Relaxed structures: PtNi2Cu5

In PtNi2Cu5, one Pt atom in 4 was replaced by Zn or Ag. All runs used one cell of 32 atoms, in which the atoms and the lattice relaxed.

Zn substituting for Pt in PtNi2Cu5 (Pbam), 1 in 4, relaxed in r2SCAN:
{"group": "C2/m", "cell": {"a": 10.186, "b": 7.164, "c": 10.184, "beta": 90.41}, "sites": [["Cu", "2c", 0, 0, 0.5], ["Cu", "2d", 0, 0.5, 0.5], ["Cu", "4i", 0, 0, 0.7486], ["Cu", "4i", 0.0007, 0.5, 0.7503], ["Cu", "4i", 0.2482, 0.5, 0], ["Cu", "4i", 0.2496, 0, 0.2461], ["Cu", "4i", 0.2496, 0.5, 0.2473], ["Cu", "8j", 0.121, 0.2506, 0.3703], ["Cu", "8j", 0.1276, 0.2515, 0.8729], ["Ni", "8j", 0.1239, 0.2499, 0.6283], ["Ni", "8j", 0.1253, 0.2548, 0.125], ["Pt", "2a", 0, 0, 0], ["Pt", "4i", 0.2499, 0.5, 0.5008], ["Zn", "2b", 0, 0.5, 0]]}

Zn substituting for Pt in PtNi2Cu5 (Pbam), 1 in 4, relaxed in PBEsol:
{"group": "C2/m", "cell": {"a": 10.146, "b": 7.145, "c": 10.142, "beta": 90.4}, "sites": [["Cu", "2c", 0, 0, 0.5], ["Cu", "2d", 0, 0.5, 0.5], ["Cu", "4i", 0.0003, 0, 0.2514], ["Cu", "4i", 0.0004, 0.5, 0.7501], ["Cu", "4i", 0.2483, 0.5, 0], ["Cu", "4i", 0.2498, 0.5, 0.2473], ["Cu", "4i", 0.2499, 0, 0.2463], ["Cu", "8j", 0.1215, 0.2506, 0.3706], ["Cu", "8j", 0.1272, 0.2514, 0.873], ["Ni", "8j", 0.1237, 0.25, 0.6282], ["Ni", "8j", 0.1254, 0.2543, 0.1251], ["Pt", "2a", 0, 0, 0], ["Pt", "4i", 0.2499, 0.5, 0.5007], ["Zn", "2b", 0, 0.5, 0]]}

Zn substituting for Pt in PtNi2Cu5 (Pbam), 1 in 4, relaxed in HSE06:
{"group": "C2/m", "cell": {"a": 10.298, "b": 7.206, "c": 10.281, "beta": 90.52}, "sites": [["Cu", "2c", 0, 0, 0.5], ["Cu", "2d", 0, 0.5, 0.5], ["Cu", "4i", 0.0008, 0, 0.7495], ["Cu", "4i", 0.002, 0.5, 0.7497], ["Cu", "4i", 0.2484, 0.5, 0.2483], ["Cu", "4i", 0.2484, 0, 0.2466], ["Cu", "4i", 0.2493, 0.5, 0.9997], ["Cu", "8j", 0.1206, 0.2504, 0.3709], ["Cu", "8j", 0.1281, 0.2507, 0.8728], ["Ni", "8j", 0.1239, 0.2559, 0.1241], ["Ni", "8j", 0.1259, 0.249, 0.6266], ["Pt", "2a", 0, 0, 0], ["Pt", "4i", 0.2494, 0.5, 0.5013], ["Zn", "2b", 0, 0.5, 0]]}

Ag substituting for Pt in PtNi2Cu5 (Pbam), 1 in 4, relaxed in r2SCAN:
{"group": "C2/m", "cell": {"a": 10.226, "b": 7.195, "c": 10.213, "beta": 90.25}, "sites": [["Ag", "2a", 0, 0, 0], ["Cu", "2c", 0, 0, 0.5], ["Cu", "2d", 0, 0.5, 0.5], ["Cu", "4i", 0.0012, 0.5, 0.7474], ["Cu", "4i", 0.0019, 0, 0.7463], ["Cu", "4i", 0.2463, 0, 0.2475], ["Cu", "4i", 0.2494, 0, 0.752], ["Cu", "4i", 0.2495, 0.5, 0.001], ["Cu", "8j", 0.1222, 0.2506, 0.6284], ["Cu", "8j", 0.1275, 0.2523, 0.1296], ["Ni", "8j", 0.1229, 0.2506, 0.3729], ["Ni", "8j", 0.1292, 0.2534, 0.8712], ["Pt", "2b", 0, 0.5, 0], ["Pt", "4i", 0.2496, 0, 0.4998]]}

Ag substituting for Pt in PtNi2Cu5 (Pbam), 1 in 4, relaxed in PBEsol:
{"group": "C2/m", "cell": {"a": 10.182, "b": 7.176, "c": 10.167, "beta": 90.18}, "sites": [["Ag", "2a", 0, 0, 0], ["Cu", "2c", 0, 0, 0.5], ["Cu", "2d", 0, 0.5, 0.5], ["Cu", "4i", 0.0014, 0.5, 0.7475], ["Cu", "4i", 0.002, 0, 0.7464], ["Cu", "4i", 0.2464, 0, 0.2476], ["Cu", "4i", 0.2496, 0.5, 0.0009], ["Cu", "4i", 0.2498, 0, 0.752], ["Cu", "8j", 0.1226, 0.2505, 0.6283], ["Cu", "8j", 0.1272, 0.2521, 0.1293], ["Ni", "8j", 0.1229, 0.2505, 0.373], ["Ni", "8j", 0.129, 0.2532, 0.8715], ["Pt", "2b", 0, 0.5, 0], ["Pt", "4i", 0.2497, 0, 0.4998]]}

Ag substituting for Pt in PtNi2Cu5 (Pbam), 1 in 4, relaxed in HSE06:
{"group": "C2/m", "cell": {"a": 10.324, "b": 7.24, "c": 10.314, "beta": 90.4}, "sites": [["Ag", "2a", 0, 0, 0], ["Cu", "2c", 0, 0, 0.5], ["Cu", "2d", 0, 0.5, 0.5], ["Cu", "4i", 0.0012, 0.5, 0.7482], ["Cu", "4i", 0.0018, 0, 0.7465], ["Cu", "4i", 0.2466, 0, 0.2481], ["Cu", "4i", 0.249, 0.5, 0.001], ["Cu", "4i", 0.2493, 0, 0.7511], ["Cu", "8j", 0.1224, 0.2507, 0.628], ["Cu", "8j", 0.1272, 0.2527, 0.1293], ["Ni", "8j", 0.1244, 0.2509, 0.3744], ["Ni", "8j", 0.1289, 0.2535, 0.8718], ["Pt", "2b", 0, 0.5, 0], ["Pt", "4i", 0.2494, 0, 0.4996]]}
